Relaxed structures: MgPt3

One point defect at a time was put into MgPt3: Mg vacancy; Pt-on-Mg antisite; Pt vacancy. The perfect cell has 32 atoms. Its lattice was held, and the atoms relaxed.

MgPt3 (Pm-3m), relaxed in r2SCAN+SOC:
{"group": "Pm-3m", "cell": {"a": 3.926}, "sites": [["Mg", "1a", 0, 0, 0], ["Pt", "3c", 0, 0.5, 0.5]]}

A neutral Mg vacancy in MgPt3 (Pm-3m), 32-atom cell, relaxed in r2SCAN:
{"group": "Pm-3m", "cell": {"a": 7.858}, "sites": [["Mg", "1b", 0.5, 0.5, 0.5], ["Mg", "3c", 0, 0.5, 0.5], ["Mg", "3d", 0, 0, 0.5], ["Pt", "12i", 0, 0.2461, 0.2461], ["Pt", "12j", 0.2491, 0.2491, 0.5]]}

A neutral Mg vacancy in MgPt3 (Pm-3m), 32-atom cell, relaxed in PBEsol:
{"group": "Pm-3m", "cell": {"a": 7.821}, "sites": [["Mg", "1b", 0.5, 0.5, 0.5], ["Mg", "3c", 0, 0.5, 0.5], ["Mg", "3d", 0, 0, 0.5], ["Pt", "12i", 0, 0.2457, 0.2457], ["Pt", "12j", 0.249, 0.249, 0.5]]}

A neutral Mg vacancy in MgPt3 (Pm-3m), 32-atom cell, relaxed in r2SCAN+SOC:
{"group": "Pm-3m", "cell": {"a": 7.853}, "sites": [["Mg", "1b", 0.5, 0.5, 0.5], ["Mg", "3c", 0, 0.5, 0.5], ["Mg", "3d", 0, 0, 0.5], ["Pt", "12i", 0, 0.2459, 0.2459], ["Pt", "12j", 0.2491, 0.2491, 0.5]]}

A neutral Pt-on-Mg antisite in MgPt3 (Pm-3m), 32-atom cell, relaxed in r2SCAN:
{"group": "Pm-3m", "cell": {"a": 7.858}, "sites": [["Mg", "1b", 0.5, 0.5, 0.5], ["Mg", "3c", 0, 0.5, 0.5], ["Mg", "3d", 0, 0, 0.5], ["Pt", "1a", 0, 0, 0], ["Pt", "12i", 0, 0.2494, 0.2494], ["Pt", "12j", 0.2508, 0.2508, 0.5]]}

A neutral Pt-on-Mg antisite in MgPt3 (Pm-3m), 32-atom cell, relaxed in PBEsol:
{"group": "Pm-3m", "cell": {"a": 7.821}, "sites": [["Mg", "1b", 0.5, 0.5, 0.5], ["Mg", "3c", 0, 0.5, 0.5], ["Mg", "3d", 0, 0, 0.5], ["Pt", "1a", 0, 0, 0], ["Pt", "12i", 0, 0.2491, 0.2491], ["Pt", "12j", 0.2507, 0.2507, 0.5]]}

A neutral Pt-on-Mg antisite in MgPt3 (Pm-3m), 32-atom cell, relaxed in r2SCAN+SOC:
{"group": "Pm-3m", "cell": {"a": 7.853}, "sites": [["Mg", "1b", 0.5, 0.5, 0.5], ["Mg", "3c", 0, 0.5, 0.5], ["Mg", "3d", 0, 0, 0.5], ["Pt", "1a", 0, 0, 0], ["Pt", "12i", 0, 0.2494, 0.2494], ["Pt", "12j", 0.2509, 0.2509, 0.5]]}

A neutral Pt vacancy in MgPt3 (Pm-3m), 32-atom cell, relaxed in r2SCAN:
{"group": "P4/mmm", "cell": {"a": 7.858, "c": 7.858}, "sites": [["Mg", "4j", 0.241, 0.241, 0], ["Mg", "4k", 0.2525, 0.2525, 0.5], ["Pt", "1b", 0, 0, 0.5], ["Pt", "1c", 0.5, 0.5, 0], ["Pt", "1d", 0.5, 0.5, 0.5], ["Pt", "2e", 0, 0.5, 0.5], ["Pt", "2f", 0, 0.5, 0], ["Pt", "8s", 0, 0.2459, 0.2514], ["Pt", "8t", 0.2491, 0.5, 0.2474]]}

A neutral Pt vacancy in MgPt3 (Pm-3m), 32-atom cell, relaxed in PBEsol:
{"group": "P4/mmm", "cell": {"a": 7.821, "c": 7.821}, "sites": [["Mg", "4j", 0.2404, 0.2404, 0], ["Mg", "4k", 0.2527, 0.2527, 0.5], ["Pt", "1b", 0, 0, 0.5], ["Pt", "1c", 0.5, 0.5, 0], ["Pt", "1d", 0.5, 0.5, 0.5], ["Pt", "2e", 0, 0.5, 0.5], ["Pt", "2f", 0, 0.5, 0], ["Pt", "8s", 0, 0.2466, 0.2525], ["Pt", "8t", 0.2494, 0.5, 0.2471]]}

A neutral Pt vacancy in MgPt3 (Pm-3m), 32-atom cell, relaxed in r2SCAN+SOC:
{"group": "P4/mmm", "cell": {"a": 7.853, "c": 7.853}, "sites": [["Mg", "4j", 0.2409, 0.2409, 0], ["Mg", "4k", 0.2526, 0.2526, 0.5], ["Pt", "1b", 0, 0, 0.5], ["Pt", "1c", 0.5, 0.5, 0], ["Pt", "1d", 0.5, 0.5, 0.5], ["Pt", "2e", 0, 0.5, 0.5], ["Pt", "2f", 0, 0.5, 0], ["Pt", "8s", 0, 0.2461, 0.2517], ["Pt", "8t", 0.2491, 0.5, 0.2474]]}
